Relaxed structures: LiNiO2

Biaxial strain was applied to LiNiO2 in the (0001) plane. Positive strain is tensile. Indices refer to the conventional cell of the ordered crystal (R-3m). On the cubic axes of the simpler crystal in which Li and Ni aren't told apart, (0001) is of the type {111}. The atoms and the rest of the lattice relaxed, so that the only stress is the imposed one.

LiNiO2 (R-3m), -1.6% biaxial strain in the (0001) plane, spin-polarized, relaxed in PBEsol (VASP):
{"group": "R-3m", "cell": {"a": 2.812, "c": 14.153}, "sites": [["Li", "3a", 0, 0, 0], ["Ni", "3b", 0, 0, 0.5], ["O", "6c", 0, 0, 0.2411]]}

LiNiO2 (R-3m), -0.8% biaxial strain in the (0001) plane, spin-polarized, relaxed in PBEsol (VASP):
{"group": "R-3m", "cell": {"a": 2.835, "c": 14.071}, "sites": [["Li", "3a", 0, 0, 0], ["Ni", "3b", 0, 0, 0.5], ["O", "6c", 0, 0, 0.2408]]}

LiNiO2 (R-3m), +0.8% biaxial strain in the (0001) plane, spin-polarized, relaxed in PBEsol (VASP):
{"group": "R-3m", "cell": {"a": 2.88, "c": 13.912}, "sites": [["Li", "3a", 0, 0, 0], ["Ni", "3b", 0, 0, 0.5], ["O", "6c", 0, 0, 0.24]]}

LiNiO2 (R-3m), +1.6% biaxial strain in the (0001) plane, spin-polarized, relaxed in PBEsol (VASP):
{"group": "R-3m", "cell": {"a": 2.903, "c": 13.833}, "sites": [["Li", "3a", 0, 0, 0], ["Ni", "3b", 0, 0, 0.5], ["O", "6c", 0, 0, 0.2397]]}

LiNiO2 (R-3m), +1.6% biaxial strain in the (0001) plane, other dimensions held, spin-polarized, relaxed in PBEsol (VASP):
{"group": "R-3m", "cell": {"a": 2.903, "c": 13.991}, "sites": [["Li", "3a", 0, 0, 0], ["Ni", "3b", 0, 0, 0.5], ["O", "6c", 0, 0, 0.2392]]}
